Hexagonal Lu2Fe12P7 from first principles

The starting structure is Materials Project mp-1192008.

Method
VASP relaxed the atoms and the lattice in PBE, with PBE PAW potentials (P, Fe_pv, Lu_3), a 520 eV cutoff, Gaussian smearing of 0.1 eV and 4×4×7 k-points along the computed cell's own vectors. The spins are collinear and spin–orbit coupling is left out, so no moment has an orbital part. An atom's moment is the part within a sphere round it, so the atoms' moments needn't add up to the cell's. In a test, such moments on V to Ni lay typically 0.2 to 0.4 μB from measured ordered moments. In a test, a search of spin orders like the one below ended with antiparallel spins for three in four known antiferromagnets, and with parallel ones for seven in eight ferromagnets.

Computing times, on virtual CPUs of a shared server
Method | k-points | Work | Runs | Total CPU time
PBE (VASP) | 4×4×7 | 1 cell of 21 atoms, relaxed | 4 | 15 h
A total includes any relaxation, mostly from another method's geometry, and further runs for band edges, spin states, other properties or references, whose cells and meshes can differ.

The PBE formation energy is against the pure elements, each relaxed by the same method, and has no fitted corrections. In a test on known compounds, such values lay typically 0.05 eV per atom from measured enthalpies, and over 0.18 in one case of ten. It doesn't show whether the crystal is stable against other compounds.

Structure
The crystal is hexagonal, P-6 (No. 174), with a = 8.907 Å, c = 3.617 Å. These and the sites are of the conventional cell, and the computed one has 21 atoms.

Element | Site | Position | Spin moment in PBE (μB)
P | 3j | 0.0793, 0.4494, 0 | −0.01
P | 3k | 0.2632, 0.2190, 1/2 | −0.01
P | 1e | 2/3, 1/3, 0 | 0.00
Fe | 3j | 0.2951, 0.3893, 0 | 0.45
Fe | 3j | 0.3910, 0.1766, 0 | 0.45
Fe | 3k | 0.0514, 0.2849, 1/2 | 0.60
Fe | 3k | 0.5714, 0.1180, 1/2 | −1.30
Lu | 1a | 0, 0, 0 | −0.01
Lu | 1d | 1/3, 2/3, 1/2 | −0.01

Results
Property | Method and value
Net spin moment of the 21-atom cell | PBE gives 0.66 μB
Formation energy | PBE gives −0.741 eV/atom
Volume | PBE gives 11.83 Å³ per atom

In PBE the state given has antiparallel spins that don't cancel, and no gap or one of under 0.1 eV. Its spins started with sizes of 3 μB on Fe. The crystal was first relaxed from a start with parallel spins, and two other patterns of signs were then tried at that geometry. The first state is the one given. The nearest other had antiparallel spins that don't cancel, with a net moment of 0.49 μB for this cell, and lay 6 meV per atom of Fe above it. So small a difference leaves the true order open. The relaxation kept the symmetry of the atoms and their starting spins. Any distortions of under 0.02 Å were then averaged out.